Computed properties of RuWO5 (Amm2)

The starting structure is that of Ta2O5 (P2/m), with Ta replaced by equal parts of Ru and W in one ordered arrangement.

The geometry is from PBEsol (420 eV cutoff) under symmetry constraints. Values from the machine-learned potential PET-OMat-S follow a separate relaxation.

Computing times, on virtual CPUs of a shared Intel Xeon (Granite Rapids) server
Method | k-points | One run
PBEsol | 8×10×8 | 89 s on 1 CPU
r2SCAN | 8×10×8 | 2.3 min on 1 CPU
PET-OMat-S | n/a | under 1 s on 1 CPU
One run is the wall time to compute the 7-atom cell from scratch, at fixed geometry with those k-points, plus any analysis of its bands, orbitals and charges, which differs between methods.

The density of states is a broadened average over interpolated bands, and can be 20% or more from the value at the Fermi level itself.

The crystal is orthorhombic (Amm2). Its primitive cell in extended XYZ format, in Å:
7
Lattice="3.904 0 0 0 0 -3.7273 -1.952 6.1389 0" pbc="T T T"
O 0.976 4.945 -1.864
O 0.976 1.148 -1.864
O -0.976 5.33 0
O 2.928 0.893 0
O 0.976 3.012 0
Ru 0.976 4.935 0
W 0.976 1.224 0

Property | PBEsol | PET-OMat-S
Formation energy (eV/atom) | −1.622 | n/a
Volume per atom (Å³) | 12.76 | 13.38
Bulk modulus (GPa) | 219 | 186
Density of states at E_F (states/eV per atom) | 0.24 | n/a
Shear modulus (GPa) | 93 | 87
Highest phonon at Γ (cm⁻¹) | 902 | 891

It has no band gap in PBEsol, and the states at the Fermi level are mainly Ru d and O p.

At 0 K, PBEsol finds no imaginary vibration at the zone centre.